Relaxed structures: MgZnO2

In MgZnO2, every Mg atom was replaced by Ca or Cd. Each began in the structure of MgZnO2, and the atoms and the lattice relaxed within its symmetry.

CaZnO2 (P-6m2), unstable to distortion according to a learned potential, relaxed in r2SCAN (VASP):
{"group": "P-6m2", "cell": {"a": 3.767, "c": 4.555}, "sites": [["Ca", "1f", "2/3", "1/3", 0.5], ["O", "1d", "1/3", "2/3", 0.5], ["O", "1e", "2/3", "1/3", 0], ["Zn", "1c", "1/3", "2/3", 0]]}

CaZnO2 (P-6m2), unstable to distortion according to a learned potential, relaxed in PBEsol (VASP):
{"group": "P-6m2", "cell": {"a": 3.747, "c": 4.537}, "sites": [["Ca", "1f", "2/3", "1/3", 0.5], ["O", "1d", "1/3", "2/3", 0.5], ["O", "1e", "2/3", "1/3", 0], ["Zn", "1c", "1/3", "2/3", 0]]}

CaZnO2 (P-6m2), unstable to distortion according to a learned potential, relaxed in PBE (Quantum ESPRESSO):
{"group": "P-6m2", "cell": {"a": 3.788, "c": 4.598}, "sites": [["Ca", "1f", "2/3", "1/3", 0.5], ["O", "1d", "1/3", "2/3", 0.5], ["O", "1e", "2/3", "1/3", 0], ["Zn", "1c", "1/3", "2/3", 0]]}

CdZnO2 (P-6m2), unstable to distortion according to a learned potential, relaxed in r2SCAN (VASP):
{"group": "P-6m2", "cell": {"a": 3.702, "c": 4.61}, "sites": [["Cd", "1f", "2/3", "1/3", 0.5], ["O", "1d", "1/3", "2/3", 0.5], ["O", "1e", "2/3", "1/3", 0], ["Zn", "1c", "1/3", "2/3", 0]]}

CdZnO2 (P-6m2), unstable to distortion according to a learned potential, relaxed in PBEsol (VASP):
{"group": "P-6m2", "cell": {"a": 3.689, "c": 4.609}, "sites": [["Cd", "1f", "2/3", "1/3", 0.5], ["O", "1d", "1/3", "2/3", 0.5], ["O", "1e", "2/3", "1/3", 0], ["Zn", "1c", "1/3", "2/3", 0]]}

CdZnO2 (P-6m2), held on the lattice of MgZnO2, relaxed in r2SCAN (VASP):
{"group": "P-6m2", "cell": {"a": 3.472, "c": 4.276}, "sites": [["Cd", "1f", "2/3", "1/3", 0.5], ["O", "1d", "1/3", "2/3", 0.5], ["O", "1e", "2/3", "1/3", 0], ["Zn", "1c", "1/3", "2/3", 0]]}

CdZnO2 (P-6m2), held on the lattice of MgZnO2, relaxed in PBEsol (VASP):
{"group": "P-6m2", "cell": {"a": 3.475, "c": 4.281}, "sites": [["Cd", "1f", "2/3", "1/3", 0.5], ["O", "1d", "1/3", "2/3", 0.5], ["O", "1e", "2/3", "1/3", 0], ["Zn", "1c", "1/3", "2/3", 0]]}
